Relaxed structures: ScTiAg4

Films of ScTiAg4 were cut with (110) or (101) faces. Each has the bulk's composition, and bare surfaces. The in-plane lattice was held at the bulk's, and all atoms relaxed.

The (110) surface of ScTiAg4 (P4/mmm), 9.7 Å film, spin-polarized, relaxed in r2SCAN:
24
Lattice="8.8559 0 0 0 4.9005 0 0 0 20.2935" pbc="T T F"
Sc 0 2.45 6.265
Ag 2.996 2.45 6.271
Ag 5.86 2.45 6.271
Ag 1.538 0 6.591
Ag 7.318 0 6.591
Ti 4.428 0 6.798
Ag 1.486 2.45 8.708
Ti 4.428 2.45 8.67
Ag 7.37 2.45 8.708
Sc 0 0 8.971
Ag 2.978 0 9.191
Ag 5.878 0 9.191
Ag 2.978 2.45 11.103
Ag 5.878 2.45 11.103
Sc 0 2.45 11.323
Ag 1.486 0 11.585
Ti 4.428 0 11.624
Ag 7.37 0 11.585
Ti 4.428 2.45 13.496
Ag 1.538 2.45 13.702
Ag 7.318 2.45 13.702
Sc 0 0 14.029
Ag 2.996 0 14.022
Ag 5.86 0 14.022

The (110) surface of ScTiAg4 (P4/mmm), 9.7 Å film, spin-polarized, relaxed in PBEsol:
24
Lattice="8.7244 0 0 0 4.8624 0 0 0 20.2935" pbc="T T F"
Sc 0 2.431 6.287
Ag 2.954 2.431 6.344
Ag 5.77 2.431 6.344
Ag 1.51 0 6.627
Ag 7.215 0 6.627
Ti 4.362 0 6.781
Ag 1.462 2.431 8.733
Ti 4.362 2.431 8.708
Ag 7.262 2.431 8.733
Sc 0 0 8.99
Ag 2.941 0 9.177
Ag 5.784 0 9.177
Ag 2.941 2.431 11.117
Ag 5.784 2.431 11.117
Sc 0 2.431 11.304
Ag 1.462 0 11.561
Ti 4.362 0 11.586
Ag 7.262 0 11.561
Ti 4.362 2.431 13.513
Ag 1.51 2.431 13.666
Ag 7.215 2.431 13.666
Ag 2.954 0 13.95
Ag 5.77 0 13.95
Sc 0 0 14.007

The (101) surface of ScTiAg4 (P4/mmm), 12.8 Å film, spin-polarized, relaxed in r2SCAN:
24
Lattice="9.5096 0 0 0 3.4652 0 0 0 24.7585" pbc="T T F"
Ag 5.388 0 6.496
Ag 0.867 1.733 6.514
Sc 8.252 0 7.392
Ti 3.493 1.733 7.684
Ag 6.222 1.733 8.536
Ag 1.463 0 8.632
Ag 8.972 1.733 9.668
Ag 4.192 0 9.77
Sc 6.946 0 10.743
Ti 2.191 1.733 10.76
Ag 0.219 0 11.84
Ag 4.902 1.733 11.878
Ag 2.899 0 12.919
Ag 7.726 1.733 12.88
Sc 5.681 0 14.016
Ti 0.927 1.733 13.998
Ag 8.436 0 14.988
Ag 3.655 1.733 15.09
Ag 1.655 0 16.127
Ag 6.406 1.733 16.223
Ti 9.135 1.733 17.074
Sc 4.376 0 17.367
Ag 2.251 1.733 18.245
Ag 7.24 0 18.262

The (101) surface of ScTiAg4 (P4/mmm), 12.8 Å film, spin-polarized, relaxed in PBEsol:
24
Lattice="9.3774 0 0 0 3.4382 0 0 0 24.7585" pbc="T T F"
Ag 5.282 0 6.587
Ag 0.871 1.719 6.55
Sc 8.144 0 7.451
Ti 3.438 1.719 7.732
Ag 6.139 1.719 8.586
Ag 1.455 0 8.659
Ag 8.86 1.719 9.693
Ag 4.139 0 9.777
Sc 6.858 0 10.761
Ti 2.165 1.719 10.773
Ag 0.22 0 11.849
Ag 4.833 1.719 11.876
Ag 2.855 0 12.91
Ag 7.619 1.719 12.882
Sc 5.594 0 13.997
Ti 0.91 1.719 13.985
Ag 8.312 0 14.982
Ag 3.592 1.719 15.066
Ag 1.62 0 16.1
Ag 6.313 1.719 16.172
Ti 9.014 1.719 17.027
Sc 4.308 0 17.307
Ag 7.17 0 18.171
Ag 2.203 1.719 18.208
